RuCoNiCu (I-4m2)

The starting structure is that of Co3Cu (I4/mmm), with 1/3 of the Co replaced by Ni and 1/3 of the Co replaced by Ru in one ordered arrangement.

How was it computed?
Structure relaxed by PBEsol in the program GPAW. Also run on that structure: r2SCAN (VASP). Relaxed separately: the machine-learned potential SevenNet-0.

Computing times, on virtual CPUs of a shared server
Method | k-points | One run
PBEsol (GPAW) | 15×15×15 | 3.4 min on 4 CPUs
r2SCAN (VASP) | 15×15×15 | not given
SevenNet-0 | n/a | under 1 s on 1 CPU
One run is the wall time to compute the 4-atom cell from scratch, at fixed geometry with those k-points, plus any analysis of its bands, orbitals and charges, which differs between methods.

The density of states is a broadened average over interpolated bands, and can be 20% or more from the value at the Fermi level itself. The properties listed below are for a state with no moment on Co or Ni. The Fermi velocity is from interpolated bands, which at times puts it 10 to 20% too low.

What does the calculation predict?
Formation energy (eV/atom): PBEsol gives 0.211, SevenNet-0 gives 0.205
Volume per atom (Å³): PBEsol gives 11.30, SevenNet-0 gives 11.86
Bulk modulus (GPa): SevenNet-0 gives 202
Density of states at E_F (states/eV per atom): PBEsol gives 1.39, r2SCAN gives 1.27
Mean Fermi velocity (10⁵ m/s): PBEsol gives 2.1, r2SCAN gives 2.2

It has no band gap in PBEsol, and the states at the Fermi level are mainly Co d and Ru d.

What is known of its stability?
At 0 K, SevenNet-0 finds no imaginary vibration in a supercell of 32 atoms. In PBEsol it is unstable against its elements.

Where are the atoms?
data_RuCoNiCu
_symmetry_space_group_name_H-M 'I-4m2'
_symmetry_Int_Tables_number 119
_cell_length_a 3.56
_cell_length_b 3.56
_cell_length_c 7.134
_cell_angle_alpha 90
_cell_angle_beta 90
_cell_angle_gamma 90
loop_
_atom_site_label
_atom_site_fract_x
_atom_site_fract_y
_atom_site_fract_z
Co1 0 0 0.5
Ni1 0.5 0 0.25
Cu1 0 0 0
Ru1 0 0.5 0.25